Monoclinic MoTiSiGe3 from first principles

MoTiSiGe3 was modelled from WTiSiGe3 (C2; itself made from TiGe2 by substitution) by replacing W by Mo.

Method
We optimised the atoms and lattice with plane-wave r2SCAN in our DFT code, keeping the symmetry. For comparison we relaxed it with PBEsol (our DFT code).

Computing times, on virtual CPUs of a shared AMD EPYC server
Method | k-points | One run
r2SCAN (our DFT code) | 11×11×9 | 3.6 min on 1 CPU
PBEsol (our DFT code) | 11×11×9 | 2 min on 1 CPU
MS0 (VASP) | 11×11×9 | not given
SCAN (VASP) | 11×11×9 | not given
HSE06 (our DFT code) | 9×9×7 | 4.7 min on 6 CPUs
HSE12+SOC (our DFT code) | 9×9×7 | 7.7 min on 16 CPUs
One run is the wall time to compute the 6-atom cell from scratch, at fixed geometry with those k-points, plus any analysis of its bands, orbitals and charges, which differs between methods.

The plasma energy is the unscreened one, from the bands' slopes on the Fermi surface, which was sampled on a fine grid of its own, and not on the k-mesh. It is not the plasmon's energy, which is shifted by transitions between bands. Among metals that have been measured, Drude fits to optical data mostly come within 10% of such values for simple and noble metals. They are up to about 40% lower for transition metals and their compounds, and lower still for strongly correlated ones. The mean over directions is a root mean square. The resistivity is only the part that phonons cause in a perfect, ordered crystal, by the Boltzmann equation with harmonic phonons and no thermal expansion. In tests, half of 74 compounds measured 1.1 to 2 times r2SCAN's value, or 1.2 to 2.1 times PBEsol's, in part from their defects. A quarter measured more, carbides often several times as much, and a few about a third less than was computed. The mean over directions is the inverse of the mean conductivity, and is near a polycrystal's value.

Structure
The crystal is monoclinic (C2). Its primitive cell in POSCAR format:
MoTiSiGe3
1.0
2.4203 -4.3148 0.0011
2.4203 4.3148 0.0011
-2.4185 0 4.3228
Si Ti Ge Mo
1 1 3 1
Direct
0.8472 0.1528 0
0.4985 0.5015 0
0.0875 0.9125 0.5
0.1553 0.8447 0
0.4081 0.5919 0.5
0.7535 0.2465 0.5

Properties
Property | Method and value
Formation energy (eV/atom) | r2SCAN gives −0.258, PBEsol gives −0.396
Volume per atom (Å³) | r2SCAN gives 15.05, PBEsol gives 14.76
Resistivity from phonons at 300 K (mean over directions), in μΩ cm | r2SCAN gives 53.9, PBEsol gives 48.5
Drude plasma energy (mean over directions), in eV | r2SCAN gives 3.00, PBEsol gives 3.44

It has no band gap in r2SCAN, and the states at the Fermi level are mainly Ti d and Mo d. It has none in HSE06 or HSE12+SOC either.

Stability
At 0 K, r2SCAN finds no imaginary vibration in a supercell of 288 atoms.